Relaxed structures: V2Ir3Zn

Hydrostatic pressure was applied to V2Ir3Zn. The atoms and the lattice relaxed at each pressure.

V2Ir3Zn (P4/mmm), relaxed in r2SCAN (VASP):
{"group": "P4/mmm", "cell": {"a": 2.811, "c": 10.441}, "sites": [["Ir", "1c", 0.5, 0.5, 0], ["Ir", "2h", 0.5, 0.5, 0.3278], ["V", "2g", 0, 0, 0.1721], ["Zn", "1b", 0, 0, 0.5]]}

V2Ir3Zn (P4/mmm), relaxed in vdW-DF2 (VASP):
{"group": "P4/mmm", "cell": {"a": 2.886, "c": 10.907}, "sites": [["Ir", "1c", 0.5, 0.5, 0], ["Ir", "2h", 0.5, 0.5, 0.3222], ["V", "2g", 0, 0, 0.17], ["Zn", "1b", 0, 0, 0.5]]}

V2Ir3Zn (P4/mmm), at 1.5 GPa, relaxed in r2SCAN (VASP):
{"group": "P4/mmm", "cell": {"a": 2.806, "c": 10.418}, "sites": [["Ir", "1c", 0.5, 0.5, 0], ["Ir", "2h", 0.5, 0.5, 0.3282], ["V", "2g", 0, 0, 0.1721], ["Zn", "1b", 0, 0, 0.5]]}

V2Ir3Zn (P4/mmm), at 1.5 GPa, relaxed in PBEsol (GPAW):
{"group": "P4/mmm", "cell": {"a": 2.771, "c": 10.501}, "sites": [["Ir", "1c", 0.5, 0.5, 0], ["Ir", "2h", 0.5, 0.5, 0.329], ["V", "2g", 0, 0, 0.1713], ["Zn", "1b", 0, 0, 0.5]]}

V2Ir3Zn (P4/mmm), at 1.5 GPa, relaxed in vdW-DF2 (VASP):
{"group": "P4/mmm", "cell": {"a": 2.879, "c": 10.87}, "sites": [["Ir", "1c", 0.5, 0.5, 0], ["Ir", "2h", 0.5, 0.5, 0.323], ["V", "2g", 0, 0, 0.1701], ["Zn", "1b", 0, 0, 0.5]]}

V2Ir3Zn (P4/mmm), at 3 GPa, relaxed in r2SCAN (VASP):
{"group": "P4/mmm", "cell": {"a": 2.801, "c": 10.396}, "sites": [["Ir", "1c", 0.5, 0.5, 0], ["Ir", "2h", 0.5, 0.5, 0.3286], ["V", "2g", 0, 0, 0.1722], ["Zn", "1b", 0, 0, 0.5]]}

V2Ir3Zn (P4/mmm), at 3 GPa, relaxed in PBEsol (GPAW):
{"group": "P4/mmm", "cell": {"a": 2.767, "c": 10.479}, "sites": [["Ir", "1c", 0.5, 0.5, 0], ["Ir", "2h", 0.5, 0.5, 0.3293], ["V", "2g", 0, 0, 0.1713], ["Zn", "1b", 0, 0, 0.5]]}

V2Ir3Zn (P4/mmm), at 3 GPa, relaxed in vdW-DF2 (VASP):
{"group": "P4/mmm", "cell": {"a": 2.872, "c": 10.835}, "sites": [["Ir", "1c", 0.5, 0.5, 0], ["Ir", "2h", 0.5, 0.5, 0.3237], ["V", "2g", 0, 0, 0.1702], ["Zn", "1b", 0, 0, 0.5]]}

V2Ir3Zn (P4/mmm), at 4.5 GPa, relaxed in r2SCAN (VASP):
{"group": "P4/mmm", "cell": {"a": 2.797, "c": 10.375}, "sites": [["Ir", "1c", 0.5, 0.5, 0], ["Ir", "2h", 0.5, 0.5, 0.3289], ["V", "2g", 0, 0, 0.1722], ["Zn", "1b", 0, 0, 0.5]]}

V2Ir3Zn (P4/mmm), at 4.5 GPa, relaxed in PBEsol (GPAW):
{"group": "P4/mmm", "cell": {"a": 2.762, "c": 10.458}, "sites": [["Ir", "1c", 0.5, 0.5, 0], ["Ir", "2h", 0.5, 0.5, 0.3296], ["V", "2g", 0, 0, 0.1713], ["Zn", "1b", 0, 0, 0.5]]}

V2Ir3Zn (P4/mmm), at 4.5 GPa, relaxed in vdW-DF2 (VASP):
{"group": "P4/mmm", "cell": {"a": 2.866, "c": 10.802}, "sites": [["Ir", "1c", 0.5, 0.5, 0], ["Ir", "2h", 0.5, 0.5, 0.3243], ["V", "2g", 0, 0, 0.1703], ["Zn", "1b", 0, 0, 0.5]]}
